Sn2GeGa (Cm)

This crystal was modelled from Sn2GeSi (Cm; itself made from Sn by substitution) by replacing Si by Ga.

PBEsol: plane-wave DFT (GPAW), gave the structure
PET-MAD-S 1.6: machine-learned potential, relaxed for itself

Computing times, on virtual CPUs of a shared server
Method | k-points | One run
PBEsol (GPAW) | 10×10×7 | 3.3 min on 2 CPUs
MS2 (GPAW) | 10×10×7 | 3 min on 8 CPUs
PET-MAD-S 1.6 | n/a | under 1 s on 1 CPU
One run is the wall time to compute the 4-atom cell from scratch, at fixed geometry with those k-points, plus any analysis of its bands, orbitals and charges, which differs between methods.

The density of states is a broadened average over interpolated bands, and can be 20% or more from the value at the Fermi level itself. The Fermi velocity is from interpolated bands, which at times puts it 10 to 20% too low.

The crystal is monoclinic (Cm). Its primitive cell in JSON:
{"lattice_angstrom": [[3.0824, -2.7483, -0.1692], [3.0824, 2.7483, -0.1692], [-3.0765, 0.0, 5.4421]], "species": ["Ga", "Ge", "Sn", "Sn"], "fractional": [[0.0427, 0.0427, 0.6301], [0.9538, 0.9538, 0.9973], [0.569, 0.569, 0.1099], [0.4344, 0.4344, 0.5127]]}

At 0 K, local-orbital PBE+D3 in the program CP2K finds no imaginary vibration at the zone centre. In PBEsol it is unstable against its elements.

Property | Method and value
Formation energy (eV/atom) | PBEsol gives 0.038, PET-MAD-S 1.6 gives 0.188
Volume per atom (Å³) | PBEsol gives 22.34, PET-MAD-S 1.6 gives 22.96
Bulk modulus (GPa) | PET-MAD-S 1.6 gives 55
Density of states at E_F (states/eV per atom) | PBEsol gives 0.42
Shear modulus (GPa) | PET-MAD-S 1.6 gives 22
Debye temperature from elasticity (K) | PET-MAD-S 1.6 gives 209
Highest phonon at Γ (cm⁻¹) | PET-MAD-S 1.6 gives 166
Mean Fermi velocity (10⁵ m/s) | PBEsol gives 9.4

It has no band gap in PBEsol. LAK in the program VASP has no result, as it relaxes the parent to another structure.